Relaxed structures: LiCoO2

In LiCoO2, every Li atom was replaced by Na, K, Ag or Au. Each began in the structure of LiCoO2, and the atoms and the lattice relaxed within its symmetry.

KCoO2 (R-3m), relaxed in r2SCAN (VASP):
{"group": "R-3m", "cell": {"a": 2.963, "c": 17.419}, "sites": [["Co", "3b", 0, 0, 0.5], ["K", "3a", 0, 0, 0], ["O", "6c", 0, 0, 0.2212]]}

AgCoO2 (R-3m), unstable to distortion according to a learned potential, relaxed in PBEsol (VASP):
{"group": "R-3m", "cell": {"a": 2.801, "c": 18.311}, "sites": [["Ag", "3a", 0, 0, 0], ["Co", "3b", 0, 0, 0.5], ["O", "6c", 0, 0, 0.22]]}
